NbCoCuAl (P4mm)

NbCoCuAl was derived from TiCoCuAl (P4mm; itself made from TiCu by substitution) by replacing Ti by Nb.

Our DFT code relaxed the cell in PBEsol, with our DFT code's soft PAW datasets, plane waves to 420 eV, Gaussian smearing of 0.1 eV. A copy was also relaxed with the machine-learned potential MACE-MPA-0.

Computing times, on virtual CPUs of a shared Intel Xeon (Granite Rapids) server
Method | k-points | One run
PBEsol (our DFT code) | 13×13×6 | 35 s on 1 CPU
MACE-MPA-0 | n/a | under 1 s on 1 CPU
One run is the wall time to compute the 4-atom cell from scratch, at fixed geometry with those k-points, plus any analysis of its bands, orbitals and charges, which differs between methods.

The properties listed below are for a state with no moment on Co. The plasma energy is the unscreened one, from the bands' slopes on the Fermi surface, which was sampled on a fine grid of its own, and not on the k-mesh. It is not the plasmon's energy, which is shifted by transitions between bands. Among metals that have been measured, Drude fits to optical data mostly come within 10% of such values for simple and noble metals. They are up to about 40% lower for transition metals and their compounds, and lower still for strongly correlated ones. The mean over directions is a root mean square, and can be far from the value in any one direction: here the values in the basal plane and along c differ by a factor of up to 1.7. The product ρλ of resistivity and mean free path follows from the Fermi surface alone, which was sampled on a fine grid of its own, and not on the k-mesh. It assumes one mean free path λ for all electrons, and gives neither ρ nor λ by itself. The smaller it is, the less resistivity a thin film's or wire's surfaces add. As a guide to real films it is rough: among metals that have been measured, fits to resistivity against thickness match it for some, and are larger for most, at times tenfold. The mean over directions is a harmonic one, and can be far from the value in any one direction: here the values in the basal plane and along c differ by a factor of up to 3.1.

The crystal is tetragonal (P4mm). Its primitive cell in fractional coordinates:
a, b, c = 2.797, 2.797, 6.658 Å; α, β, γ = 90°, 90°, 90°
Al 0 0 0.5143
Nb 0 0 0.9843
Co 0.5 0.5 0.7232
Cu 0.5 0.5 0.2782

Method | Formation energy (eV/atom) | Volume per atom (Å³) | Drude plasma energy (mean over directions), in eV | Resistivity times mean free path, ρλ (mean over directions), in 10⁻¹⁶ Ω m²
PBEsol | −0.269 | 13.02 | 4.70 | 11.4
MACE-MPA-0 | −0.257 | 13.41 | n/a | n/a

It has no band gap in PBEsol, and the states at the Fermi level are mainly Nb d and Co d.

At 0 K, PBEsol in the program VASP finds no imaginary vibration at the zone centre.